Triclinic C11H20N2Te3 from first principles

C11H20N2Te3 was modelled from C11H20N2O3 (P1) by replacing O by Te.

How was it computed?
rVV10: plane-wave DFT (our DFT code), gave the structure
HSE06+D3(BJ): hybrid DFT (VASP), at the rVV10 geometry

Computing times, on virtual CPUs of a shared Intel Xeon server
Method | k-points | One run
rVV10 (our DFT code) | 4×3×3 | 2.8 min on 1 CPU
r2SCAN+D3(BJ) (VASP) | 4×3×3 | not given
M06-2X (VASP) | 2×2×2 | not given
HSE06+D3(BJ) (VASP) | 2×2×2 | not given
One run is the wall time to compute the 36-atom cell from scratch, at fixed geometry with those k-points, plus any analysis of its bands, orbitals and charges, which differs between methods.

An atom moved by 1.4 Å as the cell relaxed, so its bonds may not be those that it was built with. The cell's proportions changed by 23% as it relaxed. Spin-orbit coupling is left out of the properties listed below, though the crystal holds Te. The formation energy's elemental references include diamond-cubic C.

What does the calculation predict?
Property | rVV10 | HSE06+D3(BJ)
Band gap (eV) | 1.02 | 1.90
Formation energy (eV/atom) | −0.034 | n/a
Volume per atom (Å³) | 11.69 | n/a

In rVV10 the gap is indirect; the valence edge is mainly Te p; the conduction edge is mainly C p and Te p. M06-2X typically makes a semiconductor's gap 2.3 eV too wide. The hybrid M06-2X in the program VASP disagrees on the band gap, giving 4.21 eV. The machine-learned potential SevenNet-0+D3(BJ) has no result, as it relaxes the crystal to another structure.

Where are the atoms?
The crystal is triclinic (P1). Its primitive cell in extended XYZ format, in Å:
36
Lattice="6.732 -0.3159 -0.2017 -2.6395 8.1939 0.4211 -1.5623 -0.1197 7.785" pbc="T T T"
H -1.26 6.134 4.011
H 3.85 5.437 4.082
H -0.457 4.634 5.607
H 4.003 1.569 2.224
H 3.211 1.185 3.771
H -2.178 4.83 7.597
H -3.073 5.906 6.517
H -0.847 7.243 6.236
H 0.864 6.999 7.988
H 0.691 5.443 7.175
H 1.509 5.821 0.989
H -0.63 7.318 1.219
H -0.116 -0.101 7.146
H 2.986 0.446 0.13
H 0.309 3.996 3.297
H -0.279 5.135 2.044
H -0.432 3.375 1.812
H 3.92 3.453 1.095
H 3.877 5.166 1.538
H 2.783 4.029 2.362
C -1.856 4.234 3.184
C -1.559 4.702 5.573
C -2.085 3.294 5.376
C 4.177 1.432 3.302
C 5.143 0.265 3.488
C -2.064 5.528 6.754
C -1.127 6.691 7.149
C 0.161 6.173 7.805
C -1.867 7.675 8.065
C -0.473 4.183 2.554
C 3.787 4.147 1.936
N 4.593 2.73 3.857
N -1.902 5.339 4.237
Te 4.19 1.656 6.671
Te 0.445 0.818 3.554
Te 1.601 6.606 4.102